Relaxed structures: Zr2GaBi

Films of Zr2GaBi with (010) faces were cut to different thicknesses. Each has the bulk's composition, and bare surfaces. Indices refer to the conventional cell of the ordered crystal (Amm2). The in-plane lattice was held at the bulk's, and all atoms relaxed.

The (010) surface of Zr2GaBi (Amm2), 3.9 Å film, relaxed in PBEsol (VASP):
8
Lattice="10.7538 0 0 0 4.0742 0 0 0 14.959" pbc="T T F"
Bi 4.252 0 5.819
Ga 6.636 2.037 6.305
Zr 1.189 0 6.972
Zr 9.431 2.037 7.051
Zr 4.054 2.037 7.908
Zr 6.566 0 7.987
Ga 1.259 2.037 8.654
Bi 9.629 0 9.14

The (010) surface of Zr2GaBi (Amm2), 5.9 Å film, relaxed in PBEsol (VASP):
12
Lattice="10.7538 0 0 0 4.0742 0 0 0 16.9179" pbc="T T F"
Bi 4.39 0 6.213
Zr 9.489 2.037 6.469
Zr 1.383 0 6.722
Ga 6.49 2.037 6.655
Zr 6.642 0 8.459
Bi 9.583 0 8.459
Ga 1.014 2.037 8.459
Zr 3.778 2.037 8.459
Zr 1.383 0 10.196
Ga 6.49 2.037 10.263
Zr 9.489 2.037 10.449
Bi 4.39 0 10.705

The (010) surface of Zr2GaBi (Amm2), 7.8 Å film, relaxed in PBEsol (VASP):
16
Lattice="10.7538 0 0 0 4.0742 0 0 0 18.8769" pbc="T T F"
Bi 4.455 0 5.89
Ga 6.518 2.037 6.389
Zr 9.372 2.037 6.762
Zr 1.362 0 6.887
Zr 3.805 2.037 8.09
Zr 6.738 0 8.282
Ga 1.096 2.037 8.684
Bi 9.668 0 8.754
Bi 4.291 0 10.123
Ga 6.473 2.037 10.193
Zr 1.361 0 10.595
Zr 9.182 2.037 10.787
Zr 6.739 0 11.989
Zr 3.996 2.037 12.115
Ga 1.142 2.037 12.488
Bi 9.832 0 12.986
